Relaxed structures: Mn2Co4AlGe

A uniaxial stress strained Mn2Co4AlGe along [001]. Positive strain is tensile. The atoms and the rest of the lattice relaxed, so that the only stress is the imposed one.

Mn2Co4AlGe (P4/mmm), spin-polarized, relaxed in r2SCAN (VASP):
{"group": "P4/mmm", "cell": {"a": 4.011, "c": 5.675}, "sites": [["Al", "1c", 0.5, 0.5, 0], ["Co", "4i", 0, 0.5, 0.2522], ["Ge", "1b", 0, 0, 0.5], ["Mn", "1a", 0, 0, 0], ["Mn", "1d", 0.5, 0.5, 0.5]]}

Mn2Co4AlGe (P4/mmm), spin-polarized, relaxed in PBEsol (GPAW):
{"group": "P4/mmm", "cell": {"a": 3.996, "c": 5.656}, "sites": [["Al", "1c", 0.5, 0.5, 0], ["Co", "4i", 0, 0.5, 0.2525], ["Ge", "1b", 0, 0, 0.5], ["Mn", "1a", 0, 0, 0], ["Mn", "1d", 0.5, 0.5, 0.5]]}

Mn2Co4AlGe (P4/mmm), -1.5% uniaxial strain along [001], spin-polarized, relaxed in r2SCAN (VASP):
{"group": "P4/mmm", "cell": {"a": 4.031, "c": 5.59}, "sites": [["Al", "1c", 0.5, 0.5, 0], ["Co", "4i", 0, 0.5, 0.252], ["Ge", "1b", 0, 0, 0.5], ["Mn", "1a", 0, 0, 0], ["Mn", "1d", 0.5, 0.5, 0.5]]}

Mn2Co4AlGe (P4/mmm), -1.5% uniaxial strain along [001], spin-polarized, relaxed in PBEsol (GPAW):
{"group": "P4/mmm", "cell": {"a": 4.019, "c": 5.571}, "sites": [["Al", "1c", 0.5, 0.5, 0], ["Co", "4i", 0, 0.5, 0.2524], ["Ge", "1b", 0, 0, 0.5], ["Mn", "1a", 0, 0, 0], ["Mn", "1d", 0.5, 0.5, 0.5]]}

Mn2Co4AlGe (P4/mmm), +1.5% uniaxial strain along [001], spin-polarized, relaxed in r2SCAN (VASP):
{"group": "P4/mmm", "cell": {"a": 3.991, "c": 5.76}, "sites": [["Al", "1c", 0.5, 0.5, 0], ["Co", "4i", 0, 0.5, 0.2523], ["Ge", "1b", 0, 0, 0.5], ["Mn", "1a", 0, 0, 0], ["Mn", "1d", 0.5, 0.5, 0.5]]}

Mn2Co4AlGe (P4/mmm), +1.5% uniaxial strain along [001], spin-polarized, relaxed in PBEsol (GPAW):
{"group": "P4/mmm", "cell": {"a": 3.975, "c": 5.741}, "sites": [["Al", "1c", 0.5, 0.5, 0], ["Co", "4i", 0, 0.5, 0.2526], ["Ge", "1b", 0, 0, 0.5], ["Mn", "1a", 0, 0, 0], ["Mn", "1d", 0.5, 0.5, 0.5]]}

Mn2Co4AlGe (P4/mmm), +3% uniaxial strain along [001], spin-polarized, relaxed in r2SCAN (VASP):
{"group": "P4/mmm", "cell": {"a": 3.972, "c": 5.845}, "sites": [["Al", "1c", 0.5, 0.5, 0], ["Co", "4i", 0, 0.5, 0.2523], ["Ge", "1b", 0, 0, 0.5], ["Mn", "1a", 0, 0, 0], ["Mn", "1d", 0.5, 0.5, 0.5]]}

Mn2Co4AlGe (P4/mmm), +3% uniaxial strain along [001], spin-polarized, relaxed in PBEsol (GPAW):
{"group": "P4/mmm", "cell": {"a": 3.953, "c": 5.826}, "sites": [["Al", "1c", 0.5, 0.5, 0], ["Co", "4i", 0, 0.5, 0.2527], ["Ge", "1b", 0, 0, 0.5], ["Mn", "1a", 0, 0, 0], ["Mn", "1d", 0.5, 0.5, 0.5]]}

Mn2Co4AlGe (P4/mmm), +3% uniaxial strain along [001], other dimensions held, spin-polarized, relaxed in r2SCAN (VASP):
{"group": "P4/mmm", "cell": {"a": 4.011, "c": 5.845}, "sites": [["Al", "1c", 0.5, 0.5, 0], ["Co", "4i", 0, 0.5, 0.2526], ["Ge", "1b", 0, 0, 0.5], ["Mn", "1a", 0, 0, 0], ["Mn", "1d", 0.5, 0.5, 0.5]]}

Mn2Co4AlGe (P4/mmm), +3% uniaxial strain along [001], other dimensions held, spin-polarized, relaxed in PBEsol (GPAW):
{"group": "P4/mmm", "cell": {"a": 3.996, "c": 5.826}, "sites": [["Al", "1c", 0.5, 0.5, 0], ["Co", "4i", 0, 0.5, 0.2531], ["Ge", "1b", 0, 0, 0.5], ["Mn", "1a", 0, 0, 0], ["Mn", "1d", 0.5, 0.5, 0.5]]}
